Relaxed structures from a DFT study of W on As's site in As2Te3 (C2/m)

They can include metastable forms and reference structures, such as a clean host or a free molecule. Learned potentials proposed many of the starting structures, and made any amorphous part.

A periodic cell (As19Te30W, atomic moments summing to 1 μB), relaxed in r2SCAN+rVV10:
50
Lattice="-0.8559 0 9.9521 7.3066 -10.0542 0.0239 7.3066 10.0542 0.0239" pbc="T T T"
Te 5.442 -1.94 0.26
Te 5.45 1.95 0.256
Te 5.386 -6.071 0.386
Te 5.39 6.078 0.381
Te 12.631 0.001 0.46
As 10.144 -3.999 1.422
As 10.106 0.002 1.449
As 10.138 4.001 1.42
As 2.972 -2.019 1.473
As 2.973 2.033 1.458
Te 7.322 0.005 2.612
Te 7.415 -4.081 2.663
Te 7.417 4.086 2.667
Te 7.546 -8.055 2.799
Te 7.548 8.069 2.803
Te 3.721 -4.054 3.393
Te 10.812 -2 3.448
Te 3.713 0.005 3.431
Te 10.817 2.008 3.437
Te 3.72 4.06 3.386
As 8.28 -2.022 4.126
As 8.288 2.027 4.127
As 8.543 -6.057 4.276
As 1.24 0.008 4.286
As 8.544 6.065 4.278
As 5.356 -2.222 5.657
As 5.371 2.227 5.667
As 5.369 -6.128 5.779
As 12.629 0.005 5.793
As 5.378 6.134 5.777
Te 10.179 -4.001 6.617
Te 10.144 0.005 6.609
Te 10.173 4.007 6.623
Te 2.9 -1.94 6.698
Te 2.91 1.95 6.697
Te 6.116 -0.001 7.079
Te 6.346 -4.091 7.218
Te 6.356 4.106 7.226
Te 6.319 -8.097 7.301
Te 6.323 8.108 7.298
W 3.755 0.001 8.463
As 3.597 -4.163 8.595
As 10.883 -1.943 8.6
As 10.882 1.945 8.595
As 3.605 4.17 8.584
Te 8.401 -6.042 9.644
Te 8.362 -2.006 9.614
Te 1.302 0.001 9.646
Te 8.361 2.008 9.617
Te 8.394 6.052 9.648

A periodic cell (As39Te60W, atomic moments summing to 0.8 μB), relaxed in r2SCAN+rVV10:
100
Lattice="-14.6132 0 -0.0479 -6.4507 10.0542 -9.9761 -6.4507 -10.0542 -9.9761" pbc="T T T"
Te -14.875 -0.001 -19.63
As -17.428 0.013 -18.577
Te -12.693 -1.992 -17.052
Te -20.032 0.009 -17.137
Te -12.701 1.998 -17.056
Te -23.779 0.003 -16.657
Te -16.522 -1.998 -16.646
Te -16.525 2.003 -16.648
As -11.631 -4.039 -15.596
As -18.967 -2.009 -15.635
As -18.969 2.027 -15.63
As -11.661 4.059 -15.608
As -11.579 0.005 -15.541
As -22.358 -2.128 -14.513
As -22.363 2.102 -14.519
As -15.176 -4.034 -14.39
As -15.155 -0.008 -14.362
As -15.168 4.016 -14.39
Te -17.609 -4.005 -13.367
Te -17.604 4.013 -13.372
Te -10.284 -6.035 -13.33
Te -10.136 -1.916 -13.295
Te -17.604 0.007 -13.35
Te -10.151 1.919 -13.289
Te -10.283 6.036 -13.326
Te -14.097 -6.034 -12.892
Te -21.361 -4.078 -12.922
Te -14.087 -2.007 -12.862
Te -21.523 0.005 -12.889
Te -14.087 1.994 -12.865
Te -21.353 4.066 -12.944
Te -14.096 6.024 -12.895
W -9.318 0.001 -11.515
As -9.397 -8.078 -11.4
As -16.702 -6.041 -11.424
As -9.374 -4.08 -11.382
As -16.691 -2.021 -11.442
As -16.69 2.001 -11.442
As -9.375 4.072 -11.391
As -16.698 6.016 -11.429
As -9.395 8.041 -11.398
Te -19.244 -2.013 -10.358
Te -11.787 -0.001 -10.351
Te -19.242 2.02 -10.354
Te -11.942 -8.038 -10.332
Te -19.236 -6.037 -10.337
Te -11.916 -4.009 -10.32
Te -11.906 4.016 -10.329
Te -19.229 6.034 -10.332
Te -11.936 8.032 -10.325
Te -8.457 -1.919 -9.767
Te -8.469 1.93 -9.767
Te -15.728 -8.037 -9.704
Te -8.425 -6.044 -9.671
Te -15.725 -4.017 -9.703
Te -15.722 0.004 -9.699
Te -15.716 4.021 -9.706
Te -8.412 6.049 -9.678
Te -15.726 8.041 -9.712
As -18.258 -8.039 -8.601
As -10.97 -6.038 -8.587
As -18.264 -3.986 -8.635
As -10.972 -2.005 -8.568
As -18.244 0.014 -8.643
As -10.975 2.032 -8.58
As -18.252 4.009 -8.633
As -10.957 6.06 -8.577
As -18.252 8.061 -8.601
Te -13.571 -6.015 -7.155
Te -6.293 -4.01 -7.162
Te -6.292 0.021 -7.165
Te -13.553 6.031 -7.171
Te -13.564 -2.005 -7.131
Te -13.568 2.033 -7.121
Te -6.27 4.032 -7.131
Te -17.386 -2.001 -6.677
Te -17.364 2.001 -6.678
Te -17.364 -6.026 -6.646
Te -10.045 -4.031 -6.637
Te -10.049 0.003 -6.635
Te -10.034 4.031 -6.642
Te -17.339 6.029 -6.644
As -5.231 -1.983 -5.662
As -12.49 -4.017 -5.627
As -12.494 0.015 -5.629
As -5.201 2.008 -5.64
As -12.469 4.042 -5.624
As -16.008 -3.993 -4.439
As -8.746 -2.019 -4.425
As -16.02 -0.013 -4.421
As -8.742 2.003 -4.42
As -16.013 3.972 -4.434
Te -11.175 -2.011 -3.386
Te -3.856 -0.003 -3.362
Te -11.174 2.018 -3.389
Te -14.939 -2.002 -2.912
Te -7.657 -0.007 -2.92
Te -14.943 1.981 -2.912
As -10.248 -0.01 -1.454
Te -12.783 -0.004 -0.344

A periodic cell (As19Te30W, atomic moments summing to 0.8 μB), relaxed in r2SCAN+rVV10:
50
Lattice="-0.8559 0 9.9521 7.3066 -10.0542 0.0239 7.3066 10.0542 0.0239" pbc="T T T"
Te 5.406 1.938 0.23
Te 5.442 -1.926 0.252
Te 5.379 -6.088 0.357
Te 5.383 6.083 0.373
Te 12.634 0.002 0.458
As 10.135 3.968 1.384
As 10.161 -3.932 1.469
As 2.971 -2.028 1.469
As 10.127 -0.036 1.494
As 2.928 2.022 1.457
Te 7.249 0.032 2.581
Te 7.383 -4.113 2.663
Te 7.417 4.093 2.657
Te 7.54 -8.04 2.825
Te 7.544 8.048 2.814
Te 3.738 -4.041 3.406
Te 3.699 0.012 3.441
Te 10.791 2.027 3.443
Te 3.783 4.062 3.431
Te 10.702 -1.98 3.511
As 8.254 2.027 4.117
As 8.041 -2.01 4.154
As 8.573 -6.046 4.29
As 1.22 -0.01 4.291
As 8.547 6.068 4.293
As 5.422 -2.19 5.466
As 5.252 2.201 5.565
As 5.334 -6.123 5.73
As 5.305 6.071 5.712
As 12.572 0.002 5.764
Te 10.123 -3.992 6.628
Te 10.087 0.007 6.606
Te 10.149 4.026 6.633
Te 2.906 -1.886 6.691
Te 2.83 1.956 6.682
Te 6.366 -4.08 7.107
Te 6.04 -0.002 7.061
Te 6.314 4.067 7.157
Te 6.283 8.083 7.234
Te 6.282 -8.091 7.288
W 3.711 -0.032 8.408
As 3.606 -4.146 8.572
As 10.892 -1.967 8.583
As 10.851 1.922 8.581
As 3.569 4.144 8.586
Te 8.382 -2.019 9.637
Te 8.338 2.009 9.613
Te 8.411 6.076 9.62
Te 8.38 -6.037 9.663
Te 1.309 0.022 9.659

A periodic cell (As39Te60W, atomic moments summing to 0.8 μB), relaxed in r2SCAN+rVV10:
100
Lattice="-14.6132 0 -0.0479 -6.4507 10.0542 -9.9761 -6.4507 -10.0542 -9.9761" pbc="T T T"
Te -14.845 0.004 -19.622
As -17.398 0.009 -18.57
Te -20.004 0.01 -17.135
Te -12.648 -1.99 -17.041
Te -12.654 1.997 -17.048
Te -16.488 -1.994 -16.637
Te -23.732 -0.002 -16.648
Te -16.483 2.005 -16.64
As -11.586 -4.037 -15.581
As -18.948 -2.006 -15.632
As -18.924 2.022 -15.62
As -11.616 4.058 -15.596
As -11.533 0.005 -15.533
As -22.269 -2.115 -14.495
As -22.353 2.108 -14.523
As -15.14 -4.034 -14.401
As -15.115 -0.007 -14.354
As -15.138 4.012 -14.386
Te -17.566 -3.993 -13.358
Te -17.575 4.008 -13.361
Te -10.244 -6.022 -13.318
Te -10.069 -1.91 -13.295
Te -17.566 0.004 -13.343
Te -10.119 1.927 -13.281
Te -10.256 6.044 -13.311
Te -14.056 -6.03 -12.894
Te -21.308 -4.075 -12.899
Te -14.032 -2.006 -12.863
Te -21.478 0.011 -12.872
Te -14.045 1.999 -12.859
Te -21.322 4.059 -12.942
Te -14.064 6.024 -12.89
W -9.279 -0.003 -11.503
As -9.355 -8.07 -11.394
As -16.657 -6.036 -11.423
As -9.318 -4.071 -11.373
As -16.624 -2.012 -11.44
As -16.649 1.997 -11.433
As -9.333 4.077 -11.374
As -16.655 6.02 -11.424
As -9.352 8.039 -11.385
Te -19.182 -2.005 -10.354
Te -11.901 -8.031 -10.332
Te -19.191 -6.029 -10.325
Te -11.872 -4.003 -10.325
Te -11.744 0.006 -10.343
Te -19.2 2.016 -10.344
Te -11.872 4.019 -10.316
Te -19.194 6.03 -10.323
Te -11.898 8.037 -10.323
Te -8.443 1.932 -9.751
Te -15.686 -8.038 -9.696
Te -8.389 -6.045 -9.656
Te -15.683 -4.016 -9.695
Te -8.411 -1.921 -9.741
Te -15.673 0.01 -9.683
Te -15.683 4.024 -9.691
Te -8.375 6.051 -9.661
Te -15.687 8.044 -9.702
As -18.21 -8.048 -8.592
As -10.938 -6.037 -8.589
As -18.222 -3.98 -8.644
As -10.931 -2.011 -8.569
As -18.197 0.02 -8.635
As -10.944 2.039 -8.568
As -18.21 4.017 -8.621
As -10.93 6.061 -8.567
As -18.222 8.054 -8.601
Te -6.241 -4.009 -7.153
Te -13.515 6.026 -7.167
Te -13.539 -6.02 -7.14
Te -13.521 -2.007 -7.135
Te -6.238 0.024 -7.142
Te -13.53 2.031 -7.106
Te -6.221 4.036 -7.119
Te -17.335 -1.999 -6.664
Te -17.312 2.008 -6.667
Te -17.312 -6.03 -6.622
Te -10.006 -4.028 -6.635
Te -10.004 0.008 -6.628
Te -9.991 4.043 -6.634
Te -17.302 6.034 -6.646
As -12.452 -4.018 -5.622
As -5.174 -1.987 -5.641
As -12.45 0.01 -5.62
As -5.146 2.012 -5.619
As -12.426 4.038 -5.608
As -15.984 -3.988 -4.435
As -8.718 -2.018 -4.43
As -15.993 -0.008 -4.425
As -8.706 2.001 -4.427
As -15.968 3.976 -4.423
Te -11.142 -2.011 -3.379
Te -11.137 2.023 -3.389
Te -3.823 0.003 -3.348
Te -14.908 -1.995 -2.912
Te -7.623 -0.009 -2.918
Te -14.907 1.982 -2.903
As -10.203 -0.012 -1.443
Te -12.743 0.008 -0.336

A periodic cell (As19Te30W, atomic moments summing to 0.8 μB), relaxed in r2SCAN+rVV10:
50
Lattice="-0.8559 0 9.9521 7.3066 -10.0542 0.0239 7.3066 10.0542 0.0239" pbc="T T T"
Te 5.481 -1.789 0.092
Te 5.466 2.082 0.207
Te 5.345 -6.021 0.322
Te 5.32 6.174 0.441
Te 12.584 0.041 0.453
As 2.958 2.124 1.345
As 3.074 -1.832 1.356
As 10.047 0.035 1.443
As 10.105 4.038 1.371
As 10.093 -3.962 1.483
Te 7.318 -4.034 2.532
Te 7.265 0.073 2.557
Te 7.477 -8.041 2.703
Te 7.376 4.148 2.688
Te 7.565 8.106 2.758
Te 3.778 -4.013 3.338
Te 3.61 4.128 3.33
Te 3.746 0.143 3.351
Te 10.73 2.021 3.425
Te 10.718 -1.976 3.465
As 8.159 -1.992 4.061
As 8.22 2.066 4.147
As 8.407 -6.019 4.163
As 1.272 0.086 4.21
As 8.583 6.138 4.238
As 5.301 -2.36 5.462
As 5.215 -6.19 5.682
As 12.719 0.005 5.815
As 5.515 6.105 5.868
As 5.107 1.825 6.373
Te 10.199 0.019 6.544
Te 10.258 -3.936 6.576
Te 2.942 -1.817 6.59
Te 2.507 2.043 6.647
Te 10.041 4.034 6.614
Te 6.302 -4.204 7.052
Te 6.37 -0.508 7.09
Te 6.249 -8.04 7.329
Te 6.394 8.159 7.368
Te 6.36 4.185 7.474
W 3.949 0.29 8.202
As 3.539 -4.09 8.488
As 10.81 -1.859 8.563
As 10.844 1.982 8.587
As 3.62 4.352 8.625
Te 8.3 -1.95 9.546
Te 1.464 0.088 9.486
Te 8.349 -5.92 9.613
Te 8.323 2.039 9.603
Te 8.388 6.137 9.629

A periodic cell (As39Te60W, atomic moments summing to 0.8 μB), relaxed in r2SCAN+rVV10:
100
Lattice="-14.6132 0 -0.0479 -6.4507 10.0542 -9.9761 -6.4507 -10.0542 -9.9761" pbc="T T T"
Te -14.807 0.004 -19.62
As -17.375 0.04 -18.531
Te -12.581 -1.995 -17.058
Te -19.917 0.026 -17.078
Te -12.61 1.979 -17.069
Te -16.402 -1.989 -16.63
Te -23.674 0.025 -16.645
Te -16.421 2.022 -16.629
As -11.52 -4.037 -15.584
As -18.831 -1.984 -15.581
As -11.47 0.018 -15.555
As -11.564 4.044 -15.63
As -18.837 2.053 -15.542
As -22.193 -2.29 -14.489
As -15.05 -4.023 -14.353
As -15.076 -0.011 -14.36
As -15.2 4.07 -14.427
As -22.601 1.663 -13.724
Te -17.517 -0.022 -13.356
Te -17.607 4.055 -13.353
Te -10.204 -6.037 -13.319
Te -17.491 -4.02 -13.347
Te -9.947 -1.859 -13.329
Te -10.235 6.043 -13.294
Te -10.579 2.043 -13.133
Te -21.251 -4.229 -12.938
Te -13.955 -1.997 -12.857
Te -14.108 2.05 -12.863
Te -14.043 6.03 -12.9
Te -13.984 -6.035 -12.848
Te -21.085 -0.491 -12.726
Te -21.373 3.991 -12.731
W -9.037 0.24 -11.761
As -16.63 2.004 -11.477
As -9.319 -8.071 -11.374
As -16.6 -6.06 -11.405
As -9.273 -4.058 -11.396
As -16.568 -2.058 -11.371
As -16.628 6.054 -11.408
As -9.333 8.076 -11.368
As -9.372 4.174 -11.346
Te -11.557 0.037 -10.469
Te -11.855 -8.02 -10.293
Te -19.13 -6.032 -10.321
Te -11.803 -3.984 -10.344
Te -19.096 -2.082 -10.296
Te -19.203 1.972 -10.341
Te -19.16 6.052 -10.304
Te -11.874 8.068 -10.297
Te -11.916 4.088 -10.247
Te -8.338 -1.8 -9.87
Te -8.349 2.003 -9.798
Te -15.632 -8.054 -9.676
Te -8.336 -6.016 -9.661
Te -15.583 -4.053 -9.659
Te -15.625 0.027 -9.711
Te -15.672 4.008 -9.725
Te -8.371 6.055 -9.654
Te -15.621 8.037 -9.692
As -10.801 -1.908 -8.67
As -18.213 3.99 -8.68
As -18.165 -8.05 -8.594
As -10.883 -5.993 -8.562
As -18.097 -4.068 -8.556
As -18.158 -0.015 -8.639
As -10.862 2.058 -8.617
As -18.137 8.086 -8.56
As -10.924 6.084 -8.531
Te -6.17 -4.014 -7.202
Te -13.472 -1.961 -7.208
Te -6.2 -0.004 -7.171
Te -13.467 2.031 -7.151
Te -13.469 -5.996 -7.107
Te -6.188 4.043 -7.095
Te -13.467 6.043 -7.112
Te -9.928 -3.989 -6.652
Te -9.941 0.028 -6.66
Te -17.292 1.981 -6.683
Te -9.942 4.032 -6.654
Te -17.244 6 -6.662
Te -17.27 -6.09 -6.635
Te -17.281 -2.032 -6.643
As -12.389 -3.94 -5.666
As -5.144 -1.997 -5.678
As -12.399 0.015 -5.672
As -5.114 1.998 -5.638
As -12.374 4.017 -5.615
As -15.944 -4.129 -4.368
As -8.661 -1.993 -4.41
As -15.956 -0.082 -4.419
As -8.629 2.019 -4.393
As -15.929 3.85 -4.434
Te -11.092 -1.985 -3.375
Te -11.065 2.025 -3.362
Te -3.785 -0.013 -3.325
Te -14.88 -2.061 -2.907
Te -7.556 0.01 -2.89
Te -14.862 1.909 -2.896
As -10.154 -0.011 -1.431
Te -12.69 -0.012 -0.338

A periodic cell (As19Te30W, charge +2, atomic moments summing to 0.9 μB), relaxed in r2SCAN+rVV10:
50
Lattice="-0.8559 0 9.9521 7.3066 -10.0542 0.0239 7.3066 10.0542 0.0239" pbc="T T T"
Te 5.464 -1.962 0.237
Te 5.439 1.949 0.243
Te 5.372 -6.088 0.404
Te 5.374 6.113 0.371
Te 12.662 0.033 0.486
As 10.094 -3.817 1.352
As 10.105 3.935 1.383
As 3.014 -2.144 1.468
As 10.13 0.054 1.485
As 2.996 2.021 1.532
Te 7.307 0.014 2.583
Te 7.443 -4.101 2.749
Te 7.364 4.064 2.667
Te 7.612 -8.048 2.922
Te 7.57 8.028 2.856
Te 3.66 -4.044 3.372
Te 3.772 -0.036 3.431
Te 10.798 -1.969 3.483
Te 10.771 2.049 3.467
Te 3.845 4.037 3.542
As 8.231 2.022 4.144
As 8.256 -1.982 4.161
As 8.486 6.034 4.328
As 8.602 -6.073 4.421
As 1.31 -0.038 4.356
As 4.979 2.315 5.393
As 5.28 -2.149 5.664
As 5.275 6.155 5.748
As 5.388 -6.091 5.796
As 12.688 0.025 5.811
Te 10.194 0.036 6.603
Te 10.168 4.006 6.628
Te 10.084 -3.95 6.673
Te 2.817 -1.958 6.733
Te 2.701 1.952 6.718
Te 6.229 4.066 7.039
Te 6 -0.035 7.102
Te 6.327 -4.064 7.242
Te 6.301 8.095 7.338
Te 6.332 -8.071 7.365
W 3.678 0 8.493
As 3.584 -4.214 8.569
As 10.934 -1.889 8.6
As 10.917 1.932 8.615
As 3.536 4.226 8.592
Te 8.355 -1.952 9.617
Te 8.357 1.98 9.592
Te 8.386 6.024 9.627
Te 8.385 -6.012 9.747
Te 1.311 0.052 9.681

A periodic cell (As39Te60W, charge +2, atomic moments summing to 0.9 μB), relaxed in r2SCAN+rVV10:
100
Lattice="-14.6132 0 -0.0479 -6.4507 10.0542 -9.9761 -6.4507 -10.0542 -9.9761" pbc="T T T"
Te -14.846 0.011 -19.59
As -17.397 0.017 -18.532
Te -12.68 -1.985 -17.074
Te -20.002 0.007 -17.11
Te -12.655 2.018 -17.032
Te -16.477 -1.986 -16.621
Te -23.751 -0.018 -16.635
Te -16.497 2.039 -16.631
As -11.64 -4.038 -15.623
As -18.921 -2.004 -15.607
As -11.566 0 -15.556
As -18.94 2.027 -15.612
As -11.613 4.042 -15.533
As -22.575 2.261 -14.637
As -22.318 -2.114 -14.458
As -15.127 -4.039 -14.381
As -15.128 0.01 -14.36
As -15.106 4.015 -14.323
Te -17.564 -4.012 -13.371
Te -17.577 0.021 -13.358
Te -17.567 4.026 -13.356
Te -10.233 -6.029 -13.292
Te -10.093 -1.936 -13.252
Te -10.267 6.09 -13.279
Te -10.203 1.933 -13.222
Te -21.375 4.089 -13.007
Te -14.054 -6.037 -12.883
Te -21.314 -4.098 -12.9
Te -14.061 -1.99 -12.862
Te -21.487 -0.033 -12.865
Te -14.055 1.999 -12.824
Te -14.058 6.035 -12.846
As -16.632 -1.997 -11.478
W -9.229 -0.044 -11.46
As -9.353 -8.091 -11.376
As -16.645 -6.038 -11.421
As -9.359 -4.142 -11.392
As -16.659 2.009 -11.42
As -9.363 4.122 -11.4
As -16.659 6.027 -11.41
As -9.356 8.079 -11.361
Te -19.218 -2.011 -10.365
Te -11.7 0.018 -10.371
Te -19.221 2.017 -10.36
Te -11.902 -8.05 -10.326
Te -19.188 -6.038 -10.315
Te -11.892 -4.015 -10.327
Te -11.883 4.039 -10.297
Te -19.212 6.049 -10.337
Te -11.895 8.061 -10.302
Te -8.411 1.954 -9.795
Te -15.681 -8.038 -9.695
Te -15.694 -3.985 -9.721
Te -8.398 -1.937 -9.747
Te -15.684 0.014 -9.703
Te -15.695 4.019 -9.691
Te -8.385 6.061 -9.669
Te -15.694 8.042 -9.689
Te -8.397 -6.052 -9.642
As -18.243 -3.918 -8.702
As -18.21 -8.071 -8.612
As -10.953 -6.075 -8.594
As -18.213 0.048 -8.638
As -10.914 2.068 -8.566
As -18.24 4.022 -8.632
As -10.929 6.08 -8.56
As -18.228 8.046 -8.603
As -10.918 -2.074 -8.544
Te -6.283 0.004 -7.201
Te -6.262 4.03 -7.17
Te -13.558 -6.027 -7.142
Te -6.238 -4.045 -7.108
Te -13.477 -2.009 -7.131
Te -13.496 2.019 -7.116
Te -13.516 6.039 -7.143
Te -17.352 -1.981 -6.673
Te -17.37 2.008 -6.692
Te -17.349 6.024 -6.662
Te -10.063 -4.011 -6.638
Te -9.977 0.003 -6.621
Te -9.989 4.039 -6.644
Te -17.266 -6.016 -6.533
As -5.195 -1.973 -5.668
As -5.221 1.999 -5.683
As -12.481 -4.033 -5.586
As -12.406 0.019 -5.597
As -12.427 4.036 -5.616
As -15.993 -3.912 -4.415
As -8.706 -2.012 -4.405
As -15.961 0.013 -4.38
As -8.703 1.993 -4.42
As -15.947 3.97 -4.396
Te -11.136 -2.002 -3.364
Te -11.131 2.02 -3.383
Te -3.805 0.028 -3.331
Te -14.891 -1.959 -2.866
Te -7.62 -0.012 -2.906
Te -14.884 1.994 -2.868
As -10.189 -0.013 -1.446
Te -12.738 0.034 -0.328

A periodic cell (As19Te30W, charge +2, atomic moments summing to 0.8 μB), relaxed in r2SCAN+rVV10:
50
Lattice="-0.8559 0 9.9521 7.3066 -10.0542 0.0239 7.3066 10.0542 0.0239" pbc="T T T"
Te 5.467 -1.955 0.219
Te 5.438 1.95 0.224
Te 5.358 -6.109 0.391
Te 5.371 6.112 0.379
Te 12.647 0 0.488
As 10.103 -3.875 1.386
As 10.088 3.895 1.375
As 3.045 -2.11 1.526
As 10.107 0.007 1.462
As 3.017 2.084 1.546
Te 7.247 0 2.502
Te 7.347 4.072 2.64
Te 7.373 -4.094 2.666
Te 7.617 8.032 2.84
Te 7.602 -8.052 2.861
Te 3.682 -4.068 3.425
Te 10.706 -1.994 3.492
Te 3.767 -0.012 3.453
Te 10.708 2.011 3.47
Te 3.734 4.049 3.482
As 8.148 -1.996 4.104
As 8.151 1.999 4.091
As 8.527 -6.044 4.342
As 1.296 -0.013 4.343
As 8.491 6.018 4.324
As 5.159 2.201 5.543
As 5.225 -2.163 5.601
As 5.387 -6.11 5.794
As 12.73 0.003 5.838
As 5.369 6.119 5.785
Te 10.166 -3.972 6.632
Te 10.22 0.006 6.562
Te 10.181 3.977 6.627
Te 2.801 -1.952 6.701
Te 2.778 1.942 6.696
Te 6.027 -0.002 7.099
Te 6.313 4.045 7.134
Te 6.33 -4.052 7.176
Te 6.362 -8.075 7.373
Te 6.356 8.077 7.364
W 3.641 -0.01 8.488
As 3.562 -4.217 8.563
As 10.932 -1.911 8.582
As 10.927 1.904 8.597
As 3.56 4.218 8.574
Te 8.376 -1.987 9.578
Te 8.364 1.965 9.565
Te 8.398 -6.037 9.7
Te 1.316 0.012 9.688
Te 8.391 6.037 9.661

A periodic cell (As39Te60W, charge +2, atomic moments summing to 0.9 μB), relaxed in r2SCAN+rVV10:
100
Lattice="-14.6132 0 -0.0479 -6.4507 10.0542 -9.9761 -6.4507 -10.0542 -9.9761" pbc="T T T"
Te -14.826 -0.01 -19.612
As -17.366 -0.008 -18.537
Te -12.653 -2 -17.08
Te -19.971 -0.014 -17.093
Te -12.642 1.999 -17.057
Te -16.446 -2.018 -16.624
Te -23.735 -0.025 -16.645
Te -16.463 2.015 -16.638
As -11.624 -4.06 -15.627
As -18.886 -2.028 -15.603
As -11.548 -0.008 -15.561
As -18.9 2.004 -15.599
As -11.606 4.041 -15.581
As -22.484 2.147 -14.586
As -22.368 -2.124 -14.52
As -15.085 -4.051 -14.36
As -15.098 -0.015 -14.354
As -15.061 3.997 -14.319
Te -17.531 -4.033 -13.367
Te -17.551 -0.004 -13.363
Te -17.528 4.014 -13.369
Te -10.236 -6.058 -13.31
Te -10.117 -1.943 -13.274
Te -10.177 1.92 -13.263
Te -10.247 6.061 -13.304
Te -21.346 4.048 -12.99
Te -14.025 -6.059 -12.865
Te -21.329 -4.091 -12.943
Te -21.511 -0.016 -12.909
Te -14.03 -2.008 -12.849
Te -14.02 1.971 -12.82
Te -14.015 6.02 -12.834
As -16.621 -2.031 -11.462
W -9.287 -0.047 -11.456
As -9.337 -8.105 -11.389
As -16.623 -6.058 -11.415
As -9.362 -4.158 -11.413
As -16.636 1.98 -11.422
As -9.362 4.1 -11.415
As -16.628 6.021 -11.408
As -9.339 8.05 -11.381
Te -19.195 -2.037 -10.377
Te -11.727 -0.002 -10.363
Te -19.204 2.004 -10.372
Te -11.883 -8.076 -10.319
Te -19.175 -6.05 -10.332
Te -11.887 -4.04 -10.317
Te -11.873 4.021 -10.295
Te -19.184 6.026 -10.345
Te -11.876 8.04 -10.31
Te -8.383 -1.944 -9.8
Te -8.408 1.938 -9.811
Te -15.661 -8.05 -9.685
Te -8.384 -6.059 -9.664
Te -15.672 -4.007 -9.71
Te -15.667 -0.01 -9.706
Te -15.677 3.997 -9.692
Te -8.373 6.029 -9.688
Te -15.666 8.024 -9.68
As -18.222 -3.962 -8.677
As -18.204 0.008 -8.655
As -18.2 -8.06 -8.617
As -10.935 -6.098 -8.594
As -10.896 2.056 -8.554
As -18.227 3.985 -8.646
As -10.909 6.073 -8.569
As -18.211 8.031 -8.617
As -10.901 -2.099 -8.54
Te -6.237 -4.043 -7.17
Te -6.269 -0.004 -7.233
Te -6.251 4.019 -7.182
Te -13.529 -6.05 -7.124
Te -13.43 -2.028 -7.126
Te -13.467 1.999 -7.117
Te -13.495 6.022 -7.142
Te -17.353 -2 -6.69
Te -17.358 1.981 -6.699
Te -9.973 4.016 -6.658
Te -17.327 5.998 -6.65
Te -17.284 -6.033 -6.585
Te -10.039 -4.031 -6.644
Te -9.95 -0.012 -6.63
As -5.208 -1.991 -5.706
As -5.21 1.984 -5.704
As -12.445 -4.066 -5.571
As -12.373 0.005 -5.592
As -12.407 4.027 -5.615
As -15.971 -3.976 -4.431
As -8.663 -2.027 -4.391
As -15.947 -0.014 -4.407
As -8.669 1.978 -4.415
As -15.961 3.957 -4.425
Te -11.102 -2.017 -3.366
Te -11.1 2.002 -3.376
Te -3.785 0.002 -3.338
Te -14.882 -1.994 -2.902
Te -7.585 -0.02 -2.896
Te -14.883 1.973 -2.899
As -10.168 -0.026 -1.442
Te -12.715 0.004 -0.345

A periodic cell (As19Te30W, charge +2, atomic moments summing to 0.8 μB), relaxed in r2SCAN+rVV10:
50
Lattice="-0.8559 0 9.9521 7.3066 -10.0542 0.0239 7.3066 10.0542 0.0239" pbc="T T T"
Te 5.468 -2.05 0.25
Te 5.465 1.862 0.195
Te 5.409 6.026 0.319
Te 5.332 -6.121 0.403
Te 12.614 0.009 0.398
As 10.134 -3.985 1.293
As 2.916 -2.041 1.319
As 3.052 1.872 1.442
As 10.11 -0.098 1.468
As 10.172 4.121 1.562
Te 7.333 4.045 2.633
Te 7.354 -0.118 2.67
Te 7.488 -4.176 2.797
Te 7.464 8.075 2.754
Te 7.614 -8.077 2.895
Te 3.592 -4.096 3.316
Te 10.877 -2.002 3.405
Te 3.78 -0.163 3.368
Te 10.79 1.991 3.436
Te 3.928 3.998 3.503
As 8.265 1.98 4.128
As 8.379 -2.087 4.225
As 8.364 6.049 4.215
As 1.306 -0.087 4.281
As 8.64 -6.113 4.38
As 5.187 2.451 5.331
As 5.187 6.2 5.681
As 5.358 -6 5.799
As 12.676 0.068 5.761
As 5.093 -1.744 6.282
Te 10.174 -0.021 6.555
Te 2.965 1.819 6.634
Te 10.147 4.009 6.573
Te 10.025 -4.015 6.657
Te 2.605 -2.041 6.751
Te 6.259 4.181 7.018
Te 6.237 -8.036 7.347
Te 6.236 8.11 7.287
Te 6.229 -4.018 7.403
Te 6.554 0.436 7.446
W 4.003 -0.207 8.281
As 10.753 1.866 8.498
As 3.606 4.09 8.525
As 3.559 -4.281 8.616
As 10.909 -1.962 8.569
Te 1.486 0.007 9.508
Te 8.127 1.836 9.484
Te 8.357 -2.083 9.632
Te 8.319 5.979 9.633
Te 8.435 -6.111 9.682
